TiNbRu4Co2 (Pmm2)

This crystal was modelled from TaNbRu4Co2 (Pmm2; itself made from NbRu3 by substitution) by replacing Ta by Ti.

Method
We optimised the atoms and lattice with plane-wave r2SCAN in VASP, keeping the symmetry. For comparison we relaxed it with PBEsol (VASP) and the machine-learned potential SevenNet-0.

Computing times, on virtual CPUs of a shared Intel Xeon server
Method | k-points | One run
r2SCAN (VASP) | 9×9×5 | not given
r2SCAN (GPAW) | 9×9×5 | 7.3 min on 8 CPUs
PBEsol (VASP) | 9×9×5 | not given
SevenNet-0 | n/a | under 1 s on 1 CPU
One run is the wall time to compute the 8-atom cell from scratch, at fixed geometry with those k-points, plus any analysis of its bands, orbitals and charges, which differs between methods.

The properties listed below are for a state with no moment on Co. The density of states is a broadened average over interpolated bands, and can be 20% or more from the value at the Fermi level itself.

Structure
The crystal is orthorhombic (Pmm2). Its primitive cell in POSCAR format:
TiNbRu4Co2
1.0
3.7817 0 0
0 3.758 0
0 0 7.5361
Co Nb Ru Ti
2 1 4 1
Direct
0.5 0.5 0.9936
0 0.5 0.7551
0 0 0.9926
0 0.5 0.2456
0.5 0 0.2451
0.5 0.5 0.5106
0.5 0 0.7519
0 0 0.5055

Stability
At 0 K, SevenNet-0 finds no imaginary vibration in a supercell of 32 atoms.

Properties
Formation energy (eV/atom): r2SCAN gives −0.130, PBEsol gives −0.180, SevenNet-0 gives −0.174
Volume per atom (Å³): r2SCAN gives 13.39, PBEsol gives 13.14, SevenNet-0 gives 13.79
Bulk modulus (GPa): SevenNet-0 gives 225
Density of states at E_F (states/eV per atom): r2SCAN gives 1.11, PBEsol gives 1.18

It has no band gap in r2SCAN, and the states at the Fermi level are mainly Ru d and Co d.